Relaxed structures: Ti5Pd

A uniaxial stress strained Ti5Pd along [100]. Positive strain is tensile. Indices refer to the conventional cell of the ordered crystal (Cmmm). On the cubic axes of the simpler crystal in which Ti and Pd aren't told apart, [100] is of the type <110>. The atoms and the rest of the lattice relaxed, so that the only stress is the imposed one.

Ti5Pd (Cmmm), relaxed in PBEsol (our DFT code):
{"group": "Cmmm", "cell": {"a": 4.324, "b": 13.516, "c": 3.278}, "sites": [["Pd", "2c", 0, 0.5, 0.5], ["Ti", "2a", 0, 0, 0], ["Ti", "4i", 0, 0.3412, 0], ["Ti", "4j", 0, 0.177, 0.5]]}

Ti5Pd (Cmmm), relaxed in BEEF-vdW (VASP):
{"group": "Cmmm", "cell": {"a": 4.406, "b": 13.721, "c": 3.302}, "sites": [["Pd", "2c", 0, 0.5, 0.5], ["Ti", "2a", 0, 0, 0], ["Ti", "4i", 0, 0.3402, 0], ["Ti", "4j", 0, 0.1771, 0.5]]}

Ti5Pd (Cmmm), relaxed in r2SCAN+SOC (our DFT code):
{"group": "Cmmm", "cell": {"a": 4.408, "b": 13.826, "c": 3.242}, "sites": [["Pd", "2c", 0, 0.5, 0.5], ["Ti", "2a", 0, 0, 0], ["Ti", "4i", 0, 0.3424, 0], ["Ti", "4j", 0, 0.1779, 0.5]]}

Ti5Pd (Cmmm), relaxed in LDA (SIESTA):
{"group": "Cmmm", "cell": {"a": 4.31, "b": 13.407, "c": 3.22}, "sites": [["Pd", "2c", 0, 0.5, 0.5], ["Ti", "2a", 0, 0, 0], ["Ti", "4i", 0, 0.3408, 0], ["Ti", "4j", 0, 0.1759, 0.5]]}

Ti5Pd (Cmmm), +1% uniaxial strain along [100], relaxed in r2SCAN (our DFT code):
{"group": "Cmmm", "cell": {"a": 4.454, "b": 13.831, "c": 3.215}, "sites": [["Pd", "2c", 0, 0.5, 0.5], ["Ti", "2a", 0, 0, 0], ["Ti", "4i", 0, 0.3423, 0], ["Ti", "4j", 0, 0.1776, 0.5]]}

Ti5Pd (Cmmm), +1% uniaxial strain along [100], relaxed in PBEsol (our DFT code):
{"group": "Cmmm", "cell": {"a": 4.367, "b": 13.609, "c": 3.224}, "sites": [["Pd", "2c", 0, 0.5, 0.5], ["Ti", "2a", 0, 0, 0], ["Ti", "4i", 0, 0.3412, 0], ["Ti", "4j", 0, 0.1765, 0.5]]}

Ti5Pd (Cmmm), +1% uniaxial strain along [100], relaxed in BEEF-vdW (VASP):
{"group": "Cmmm", "cell": {"a": 4.448, "b": 13.803, "c": 3.251}, "sites": [["Pd", "2c", 0, 0.5, 0.5], ["Ti", "2a", 0, 0, 0], ["Ti", "4i", 0, 0.3403, 0], ["Ti", "4j", 0, 0.1766, 0.5]]}

Ti5Pd (Cmmm), +1% uniaxial strain along [100], relaxed in HSE06 (our DFT code):
{"group": "Cmmm", "cell": {"a": 4.432, "b": 13.892, "c": 3.212}, "sites": [["Pd", "2c", 0, 0.5, 0.5], ["Ti", "2a", 0, 0, 0], ["Ti", "4i", 0, 0.342, 0], ["Ti", "4j", 0, 0.1802, 0.5]]}

Ti5Pd (Cmmm), +2% uniaxial strain along [100], relaxed in r2SCAN (our DFT code):
{"group": "Cmmm", "cell": {"a": 4.498, "b": 13.839, "c": 3.188}, "sites": [["Pd", "2c", 0, 0.5, 0.5], ["Ti", "2a", 0, 0, 0], ["Ti", "4i", 0, 0.3422, 0], ["Ti", "4j", 0, 0.1773, 0.5]]}

Ti5Pd (Cmmm), +2% uniaxial strain along [100], relaxed in PBEsol (our DFT code):
{"group": "Cmmm", "cell": {"a": 4.411, "b": 13.664, "c": 3.182}, "sites": [["Pd", "2c", 0, 0.5, 0.5], ["Ti", "2a", 0, 0, 0], ["Ti", "4i", 0, 0.3411, 0], ["Ti", "4j", 0, 0.176, 0.5]]}

Ti5Pd (Cmmm), +2% uniaxial strain along [100], relaxed in BEEF-vdW (VASP):
{"group": "Cmmm", "cell": {"a": 4.492, "b": 13.841, "c": 3.215}, "sites": [["Pd", "2c", 0, 0.5, 0.5], ["Ti", "2a", 0, 0, 0], ["Ti", "4i", 0, 0.3402, 0], ["Ti", "4j", 0, 0.1762, 0.5]]}

Ti5Pd (Cmmm), +2% uniaxial strain along [100], relaxed in HSE06 (our DFT code):
{"group": "Cmmm", "cell": {"a": 4.475, "b": 13.886, "c": 3.195}, "sites": [["Pd", "2c", 0, 0.5, 0.5], ["Ti", "2a", 0, 0, 0], ["Ti", "4i", 0, 0.3422, 0], ["Ti", "4j", 0, 0.1801, 0.5]]}

Ti5Pd (Cmmm), +3% uniaxial strain along [100], relaxed in r2SCAN (our DFT code):
{"group": "Cmmm", "cell": {"a": 4.542, "b": 13.865, "c": 3.156}, "sites": [["Pd", "2c", 0, 0.5, 0.5], ["Ti", "2a", 0, 0, 0], ["Ti", "4i", 0, 0.3424, 0], ["Ti", "4j", 0, 0.1769, 0.5]]}

Ti5Pd (Cmmm), +3% uniaxial strain along [100], relaxed in PBEsol (our DFT code):
{"group": "Cmmm", "cell": {"a": 4.454, "b": 13.676, "c": 3.154}, "sites": [["Pd", "2c", 0, 0.5, 0.5], ["Ti", "2a", 0, 0, 0], ["Ti", "4i", 0, 0.3409, 0], ["Ti", "4j", 0, 0.1756, 0.5]]}

Ti5Pd (Cmmm), +3% uniaxial strain along [100], relaxed in BEEF-vdW (VASP):
{"group": "Cmmm", "cell": {"a": 4.536, "b": 13.857, "c": 3.187}, "sites": [["Pd", "2c", 0, 0.5, 0.5], ["Ti", "2a", 0, 0, 0], ["Ti", "4i", 0, 0.3401, 0], ["Ti", "4j", 0, 0.1758, 0.5]]}

Ti5Pd (Cmmm), +3% uniaxial strain along [100], relaxed in r2SCAN+SOC (our DFT code):
{"group": "Cmmm", "cell": {"a": 4.54, "b": 13.87, "c": 3.155}, "sites": [["Pd", "2c", 0, 0.5, 0.5], ["Ti", "2a", 0, 0, 0], ["Ti", "4i", 0, 0.3426, 0], ["Ti", "4j", 0, 0.177, 0.5]]}

Ti5Pd (Cmmm), +3% uniaxial strain along [100], relaxed in HSE06 (our DFT code):
{"group": "Cmmm", "cell": {"a": 4.519, "b": 13.941, "c": 3.144}, "sites": [["Pd", "2c", 0, 0.5, 0.5], ["Ti", "2a", 0, 0, 0], ["Ti", "4i", 0, 0.3434, 0], ["Ti", "4j", 0, 0.1793, 0.5]]}

Ti5Pd (Cmmm), +3% uniaxial strain along [100], relaxed in LDA (SIESTA):
{"group": "Cmmm", "cell": {"a": 4.442, "b": 13.537, "c": 3.105}, "sites": [["Pd", "2c", 0, 0.5, 0.5], ["Ti", "2a", 0, 0, 0], ["Ti", "4i", 0, 0.3406, 0], ["Ti", "4j", 0, 0.1745, 0.5]]}

Ti5Pd (Cmmm), +3% uniaxial strain along [100], other dimensions held, relaxed in r2SCAN (our DFT code):
{"group": "Cmmm", "cell": {"a": 4.542, "b": 13.822, "c": 3.242}, "sites": [["Pd", "2c", 0, 0.5, 0.5], ["Ti", "2a", 0, 0, 0], ["Ti", "4i", 0, 0.3427, 0], ["Ti", "4j", 0, 0.1776, 0.5]]}

Ti5Pd (Cmmm), +3% uniaxial strain along [100], other dimensions held, relaxed in PBEsol (our DFT code):
{"group": "Cmmm", "cell": {"a": 4.454, "b": 13.517, "c": 3.278}, "sites": [["Pd", "2c", 0, 0.5, 0.5], ["Ti", "2a", 0, 0, 0], ["Ti", "4i", 0, 0.3414, 0], ["Ti", "4j", 0, 0.1765, 0.5]]}

Ti5Pd (Cmmm), +3% uniaxial strain along [100], other dimensions held, relaxed in BEEF-vdW (VASP):
{"group": "Cmmm", "cell": {"a": 4.536, "b": 13.716, "c": 3.304}, "sites": [["Pd", "2c", 0, 0.5, 0.5], ["Ti", "2a", 0, 0, 0], ["Ti", "4i", 0, 0.3403, 0], ["Ti", "4j", 0, 0.1766, 0.5]]}

Ti5Pd (Cmmm), +3% uniaxial strain along [100], other dimensions held, relaxed in HSE06 (our DFT code):
{"group": "Cmmm", "cell": {"a": 4.519, "b": 13.89, "c": 3.236}, "sites": [["Pd", "2c", 0, 0.5, 0.5], ["Ti", "2a", 0, 0, 0], ["Ti", "4i", 0, 0.3421, 0], ["Ti", "4j", 0, 0.1804, 0.5]]}
